Relaxed structures: Ru4GeSi3

Biaxial strain was applied to Ru4GeSi3 in the (0001) plane. Positive strain is tensile. Indices refer to the conventional cell of the ordered crystal (R3). On the cubic axes of the simpler crystal in which Si and Ge aren't told apart, (0001) is of the type {111}. The atoms and the rest of the lattice relaxed, so that the only stress is the imposed one.

Ru4GeSi3 (R3), +0.5% biaxial strain in the (0001) plane, relaxed in PBEsol (ABINIT):
{"group": "R3", "cell": {"a": 6.692, "c": 8.232}, "sites": [["Ge", "3a", 0, 0, 0.1605], ["Ru", "3a", 0, 0, 0.8665], ["Ru", "9b", 0.0849, 0.6712, 0.045], ["Si", "9b", 0.0507, 0.2729, 0.6127]]}

Ru4GeSi3 (R3), +1.5% biaxial strain in the (0001) plane, relaxed in PBEsol (ABINIT):
{"group": "R3", "cell": {"a": 6.759, "c": 8.183}, "sites": [["Ge", "3a", 0, 0, 0.8389], ["Ru", "3a", 0, 0, 0.1335], ["Ru", "9b", 0.0026, 0.7507, 0.6222], ["Si", "9b", 0.1111, 0.3929, 0.0536]]}

Ru4GeSi3 (R3), +1.5% biaxial strain in the (0001) plane, other dimensions held, relaxed in PBEsol (ABINIT):
{"group": "R3", "cell": {"a": 6.759, "c": 8.259}, "sites": [["Ge", "3a", 0, 0, 0.8386], ["Ru", "3a", 0, 0, 0.1319], ["Ru", "9b", 0.0015, 0.7499, 0.6225], ["Si", "9b", 0.1116, 0.393, 0.054]]}
